EuNi2Bi2 (P4/nmm)

The starting structure is that of CeNi2Sb2 (P4/nmm), with Ce replaced by Eu, and Sb replaced by Bi.

Method
VASP relaxed the atoms and the lattice in PBE+U, with PBE PAW potentials (Ni_pv, Eu, Bi), a 520 eV cutoff, Gaussian smearing of 0.1 eV, U = 6 eV on Eu f and 4×4×3 k-points along the computed cell's own vectors. The spins are collinear and spin–orbit coupling is left out, so no moment has an orbital part. An atom's moment is the part within a sphere round it, so the atoms' moments needn't add up to the cell's. In a test, a search of spin orders like the one below ended with antiparallel spins for three in four known antiferromagnets, and with parallel ones for seven in eight ferromagnets.

Computing times, on virtual CPUs of a shared Intel Xeon server
Method | k-points | Work | Runs | Total CPU time
PBE+U (VASP) | 4×4×3 | 1 cell of 20 atoms, relaxed | 7 | 39 h
A total includes any relaxation, mostly from another method's geometry, and further runs for band edges, spin states, other properties or references, whose cells and meshes can differ.

A machine-learned potential finds that the relaxed structure, once disturbed, distorts and gains about 6 meV per atom or more. The PBE+U formation energy is against the pure elements, each relaxed by the same method, and has no fitted corrections. In a test on known compounds, such values lay typically 0.05 eV per atom from measured enthalpies, and over 0.18 in one case of ten. It doesn't show whether the crystal is stable against other compounds.

Structure
The crystal is tetragonal (P4/nmm). Its 20-atom cell in extended XYZ format, in Å:
20
Lattice="-4.6949 -4.6949 0 -4.6949 4.6949 0 0 0 -10.3631" pbc="T T T"
Ni 0 0 0
Ni -2.347 -2.347 0
Ni -4.695 -2.347 -3.883
Ni -7.042 0 -6.48
Ni -4.695 0 0
Ni -2.347 2.347 0
Ni -4.695 2.347 -3.883
Ni -2.347 0 -6.48
Eu -4.695 -2.347 -7.923
Eu -7.042 0 -2.44
Eu -4.695 2.347 -7.923
Eu -2.347 0 -2.44
Bi 0 0 -5.182
Bi -2.347 -2.347 -5.182
Bi -4.695 -2.347 -1.274
Bi -7.042 0 -9.089
Bi -4.695 0 -5.182
Bi -2.347 2.347 -5.182
Bi -4.695 2.347 -1.274
Bi -2.347 0 -9.089

Spin moments in μB, in the same order of atoms:
PBE+U: 0.00 0.00 −0.02 −0.02 0.00 0.00 0.02 0.02 6.74 6.74 −6.74 −6.74 0.00 0.00 0.00 0.00 0.00 0.00 0.00 0.00

Results
Net spin moment of the 20-atom cell: PBE+U gives 0.00 μB
Formation energy: PBE+U gives −0.297 eV/atom
Volume: PBE+U gives 22.84 Å³ per atom

In PBE+U the state given has antiparallel spins that cancel, and no gap or one of under 0.1 eV. Its spins started with sizes of 7 μB on Eu. The cell was doubled to hold this order. The crystal was first relaxed from a start with the spin of Eu opposed to those of the 3d metals, and two other patterns of signs were then tried at that geometry. The lower lay 1 meV per atom of Eu below the first state, so it was relaxed in its turn and is the one given. The first had parallel spins, with a net moment of 28.37 μB for this cell. So small a difference leaves the true order open. The relaxation kept the symmetry of the atoms and their starting spins. Any distortions of under 0.02 Å were then averaged out.